Relaxed structures: Li2O

In Li2O, every Li atom was replaced by Cu or Ag. Each began in the structure of Li2O, and the atoms and the lattice relaxed within its symmetry.

Li2O (Fm-3m), relaxed in PBEsol0 (VASP):
{"group": "Fm-3m", "cell": {"a": 4.541}, "sites": [["Li", "8c", 0.25, 0.25, 0.25], ["O", "4a", 0, 0, 0]]}

Cu2O (Fm-3m), unstable to distortion according to a learned potential, relaxed in PBEsol (our DFT code):
{"group": "Fm-3m", "cell": {"a": 5.068}, "sites": [["Cu", "8c", 0.25, 0.25, 0.25], ["O", "4a", 0, 0, 0]]}

Cu2O (Fm-3m), unstable to distortion according to a learned potential, relaxed in optB88-vdW (VASP):
{"group": "Fm-3m", "cell": {"a": 5.155}, "sites": [["Cu", "8c", 0.25, 0.25, 0.25], ["O", "4a", 0, 0, 0]]}

Cu2O (Fm-3m), unstable to distortion according to a learned potential, relaxed in r2SCAN+rVV10 (VASP):
{"group": "Fm-3m", "cell": {"a": 5.079}, "sites": [["Cu", "8c", 0.25, 0.25, 0.25], ["O", "4a", 0, 0, 0]]}

Cu2O (Fm-3m), unstable to distortion according to a learned potential, relaxed in LDA (SIESTA):
{"group": "Fm-3m", "cell": {"a": 5.005}, "sites": [["Cu", "8c", 0.25, 0.25, 0.25], ["O", "4a", 0, 0, 0]]}

Ag2O (Fm-3m), unstable to distortion according to a learned potential, relaxed in r2SCAN (our DFT code):
{"group": "Fm-3m", "cell": {"a": 5.702}, "sites": [["Ag", "8c", 0.25, 0.25, 0.25], ["O", "4a", 0, 0, 0]]}

Ag2O (Fm-3m), unstable to distortion according to a learned potential, relaxed in optB88-vdW (VASP):
{"group": "Fm-3m", "cell": {"a": 5.744}, "sites": [["Ag", "8c", 0.25, 0.25, 0.25], ["O", "4a", 0, 0, 0]]}

Ag2O (Fm-3m), unstable to distortion according to a learned potential, relaxed in r2SCAN+rVV10 (VASP):
{"group": "Fm-3m", "cell": {"a": 5.677}, "sites": [["Ag", "8c", 0.25, 0.25, 0.25], ["O", "4a", 0, 0, 0]]}

Ag2O (Fm-3m), unstable to distortion according to a learned potential, relaxed in PBEsol0 (VASP):
{"group": "Fm-3m", "cell": {"a": 5.644}, "sites": [["Ag", "8c", 0.25, 0.25, 0.25], ["O", "4a", 0, 0, 0]]}

Ag2O (Fm-3m), unstable to distortion according to a learned potential, relaxed in HSE06 (our DFT code):
{"group": "Fm-3m", "cell": {"a": 5.74}, "sites": [["Ag", "8c", 0.25, 0.25, 0.25], ["O", "4a", 0, 0, 0]]}

Ag2O (Fm-3m), unstable to distortion according to a learned potential, relaxed in LDA (SIESTA):
{"group": "Fm-3m", "cell": {"a": 5.589}, "sites": [["Ag", "8c", 0.25, 0.25, 0.25], ["O", "4a", 0, 0, 0]]}
